Relaxed structures: SnSe

In a sheet of SnSe, every Sn atom was replaced by Ge or Pb. Each began in the structure of SnSe, and the atoms and the in-plane lattice relaxed within its symmetry.

A sheet of GeSe, held on the lattice of SnSe, relaxed in PBE (VASP):
4
Lattice="4.2928 0 0 0 4.4049 0 0 0 16.0457" pbc="T T F"
Se 3.22 2.165 6.777
Ge 1.073 3.855 6.807
Ge 3.22 1.653 9.239
Se 1.073 4.368 9.269
